Crystal record: ScIn3BN5 (R3m)

This crystal was derived from ScIn3AlN5 (R3m; itself made from InN by substitution) by replacing Al by B.

Method
The geometry is from HSE06 (our DFT code, 420 eV cutoff) under symmetry constraints. Values from r2SCAN (our DFT code) and the machine-learned potential PET-MAD-S 1.6 follow a separate relaxation.

Computing times, on virtual CPUs of a shared AMD EPYC server
Method | k-points | One run
HSE06 (our DFT code) | 6×6×6 | 1.7 min on 4 CPUs
r2SCAN (our DFT code) | 9×9×9 | 1.9 min on 1 CPU
LAK (VASP) | 9×9×9 | not given
MN15-L (VASP) | 9×9×9 | not given
DSH (our DFT code) | 5×5×5 | 89 s on 2 CPUs
PET-MAD-S 1.6 | n/a | under 1 s on 1 CPU
One run is the wall time to compute the 10-atom cell from scratch, at fixed geometry with those k-points, plus any analysis of its bands, orbitals and charges, which differs between methods. One run of DSH (our DFT code) leaves out the run for its permittivity. Semilocal runs correct the energies, forces and stresses of HSE06 (our DFT code) for a coarse k-mesh, and a single run's time leaves them out.

A machine-learned potential finds that this structure, once disturbed, distorts and gains at least 232 meV per atom.

Properties
Property | HSE06 | r2SCAN | PET-MAD-S 1.6
Band gap (eV) | 1.26 | 0.57 | n/a
Formation energy (eV/atom) | −0.121 | −0.269 | −0.301
Volume per atom (Å³) | 13.50 | 13.63 | 13.63
Harmonic-mean electron mass (m_e) | n/a | 0.136 | n/a
Harmonic-mean hole mass (m_e) | n/a | 0.50 | n/a
Highest TO phonon at Γ (cm⁻¹) | 1195 | 1180 | 1181

In HSE06 the gap is nearly direct.

Stability
At 0 K, HSE06 finds it unstable, with imaginary vibration at the zone centre (down to 331i cm⁻¹).

Structure
The crystal is trigonal (R3m). Its primitive cell in extended XYZ format, in Å:
10
Lattice="2.933 1.6934 0 -2.933 1.6934 0 0.9777 -1.6934 13.5869" pbc="T T T"
N 0 0 1.719
N -0.978 1.693 4.42
N 0.978 1.693 7.393
N 0 0 10.346
N 1.955 0 13.32
B 0 0 0.277
Sc -0.978 1.693 2.373
In 0.978 1.693 5.278
In 0 0 8.229
In 1.955 0 11.182

Sc has 4 N at 2.05 to 2.06 Å; In has 4 N at 2.12 to 2.14 Å; B has 4 N at 1.44 to 2.03 Å.